Relaxed structures: Al6SbAs5

Films of Al6SbAs5 with (10-10) faces were cut to different thicknesses. Each has the bulk's composition, and bare surfaces. Indices refer to the conventional cell of the ordered crystal (P31m). On the hexagonal axes of the simpler crystal in which As and Sb aren't told apart, (10-10) is of the type {11-20}. The in-plane lattice was held at the bulk's, and all atoms relaxed.

The (10-10) surface of Al6SbAs5 (P31m), 6.1 Å film, relaxed in PBEsol (VASP):
12
Lattice="7.0374 0 0 0 6.6808 0 0 0 17.2968" pbc="T T F"
As 2.166 2.465 6.394
As 4.81 5.821 6.408
Al 4.237 3.543 6.965
Al 2.743 0.207 7.066
Sb 5.921 2.371 8.648
Al 1.435 3.227 8.648
As 1.199 5.744 8.648
Al 5.755 6.347 8.648
Al 2.743 0.207 10.23
Al 4.237 3.543 10.332
As 2.166 2.465 10.903
As 4.81 5.821 10.889

The (10-10) surface of Al6SbAs5 (P31m), 12.2 Å film, relaxed in PBEsol (VASP):
24
Lattice="7.0374 0 0 0 6.6808 0 0 0 23.3914" pbc="T T F"
As 2.192 2.508 6.355
As 4.775 5.875 6.445
Al 4.21 3.61 7.032
Al 2.76 0.301 7.176
Al 1.36 3.309 8.529
Al 5.826 6.441 8.594
Sb 5.9 2.431 8.655
As 1.2 5.793 8.656
As 2.348 2.441 10.626
As 4.674 5.785 10.701
Al 2.34 6.635 10.703
Al 4.639 3.311 10.827
Al 1.12 3.311 12.565
As 1.155 5.785 12.69
Al 5.859 6.635 12.688
As 5.866 2.441 12.766
Sb 2.382 2.431 14.737
As 4.719 5.793 14.736
Al 2.307 6.441 14.797
Al 4.879 3.309 14.863
Al 6.279 0.301 16.215
Al 0.692 3.61 16.359
As 1.256 5.875 16.947
As 5.711 2.508 17.036

The (10-10) surface of Al6SbAs5 (P31m), 18.3 Å film, relaxed in PBEsol (VASP):
36
Lattice="7.0374 0 0 0 6.6808 0 0 0 29.486" pbc="T T F"
As 2.181 2.528 6.358
As 4.771 5.898 6.455
Al 4.204 3.629 7.019
Al 2.754 0.324 7.182
Al 1.358 3.33 8.534
Sb 5.898 2.449 8.63
Al 5.82 6.46 8.608
As 1.197 5.814 8.666
As 2.343 2.463 10.633
As 4.678 5.81 10.722
Al 2.344 6.656 10.709
Al 4.634 3.335 10.793
Al 1.119 3.334 12.575
As 5.875 2.458 12.711
As 1.153 5.803 12.694
Al 5.867 6.662 12.713
Sb 2.351 2.457 14.743
Al 4.834 3.34 14.743
As 4.739 5.808 14.743
Al 2.359 6.489 14.743
As 5.875 2.458 16.775
As 1.153 5.803 16.792
Al 5.867 6.662 16.773
Al 1.119 3.334 16.911
Al 4.634 3.335 18.693
As 4.678 5.81 18.764
Al 2.344 6.656 18.777
As 2.343 2.463 18.853
As 1.197 5.814 20.82
Sb 5.898 2.449 20.856
Al 5.82 6.46 20.878
Al 1.358 3.33 20.952
Al 2.754 0.324 22.304
Al 4.204 3.629 22.467
As 4.771 5.898 23.031
As 2.181 2.528 23.128
